Relaxed structures: Ge3Si3N8

Biaxial strain was applied to Ge3Si3N8 in the (0001) plane. Positive strain is tensile. Indices refer to the conventional cell of the ordered crystal (R3). On the cubic axes of the simpler crystal in which Si and Ge aren't told apart, (0001) is of the type {111}. The atoms and the rest of the lattice relaxed, so that the only stress is the imposed one.

Ge3Si3N8 (R3), -1.6% biaxial strain in the (0001) plane, relaxed in LDA (GPAW):
{"group": "R3", "cell": {"a": 9.192, "c": 5.786}, "sites": [["Ge", "9b", 0.0485, 0.8349, 0.083], ["N", "3a", 0, 0, 0.0522], ["N", "3a", 0, 0, 0.5536], ["N", "9b", 0.0153, 0.4741, 0.9936], ["N", "9b", 0.0206, 0.5355, 0.4704], ["Si", "9b", 0.042, 0.2078, 0.5844]]}

Ge3Si3N8 (R3), -0.8% biaxial strain in the (0001) plane, relaxed in LDA (GPAW):
{"group": "R3", "cell": {"a": 9.266, "c": 5.76}, "sites": [["Ge", "9b", 0.0468, 0.8343, 0.0832], ["N", "3a", 0, 0, 0.0553], ["N", "3a", 0, 0, 0.5557], ["N", "9b", 0.0158, 0.474, 0.9925], ["N", "9b", 0.0215, 0.5364, 0.4699], ["Si", "9b", 0.0411, 0.2073, 0.5841]]}

Ge3Si3N8 (R3), +0.8% biaxial strain in the (0001) plane, relaxed in LDA (GPAW):
{"group": "R3", "cell": {"a": 9.416, "c": 5.712}, "sites": [["Ge", "9b", 0.0439, 0.8334, 0.0836], ["N", "3a", 0, 0, 0.0606], ["N", "3a", 0, 0, 0.5595], ["N", "9b", 0.0166, 0.4736, 0.9904], ["N", "9b", 0.023, 0.538, 0.4689], ["Si", "9b", 0.0394, 0.2063, 0.5838]]}

Ge3Si3N8 (R3), +1.6% biaxial strain in the (0001) plane, relaxed in LDA (GPAW):
{"group": "R3", "cell": {"a": 9.491, "c": 5.69}, "sites": [["Ge", "9b", 0.0426, 0.833, 0.0838], ["N", "3a", 0, 0, 0.0629], ["N", "3a", 0, 0, 0.5613], ["N", "9b", 0.017, 0.4734, 0.9895], ["N", "9b", 0.0238, 0.5388, 0.4683], ["Si", "9b", 0.0387, 0.2059, 0.5837]]}

Ge3Si3N8 (R3), +1.6% biaxial strain in the (0001) plane, other dimensions held, relaxed in LDA (GPAW):
{"group": "R3", "cell": {"a": 9.491, "c": 5.736}, "sites": [["Ge", "9b", 0.0434, 0.8333, 0.0836], ["N", "3a", 0, 0, 0.0633], ["N", "3a", 0, 0, 0.5618], ["N", "9b", 0.0173, 0.473, 0.9895], ["N", "9b", 0.0239, 0.5394, 0.4681], ["Si", "9b", 0.0392, 0.2063, 0.5838]]}
